Relaxed structures: LiInTe2

In LiInTe2, every In atom was replaced by Ga or Y. Each began in the structure of LiInTe2, and the atoms and the lattice relaxed within its symmetry.

LiInTe2 (R3m), relaxed in PBE:
{"group": "R3m", "cell": {"a": 4.58, "c": 22.344}, "sites": [["In", "3a", 0, 0, 0.4893], ["Li", "3a", 0, 0, 0.0127], ["Te", "3a", 0, 0, 0.3677], ["Te", "3a", 0, 0, 0.8802]]}

LiGaTe2 (R3m), held on the lattice of LiInTe2, relaxed in PBE:
{"group": "R3m", "cell": {"a": 4.58, "c": 22.344}, "sites": [["Ga", "3a", 0, 0, 0.4891], ["Li", "3a", 0, 0, 0.0127], ["Te", "3a", 0, 0, 0.3747], ["Te", "3a", 0, 0, 0.8734]]}
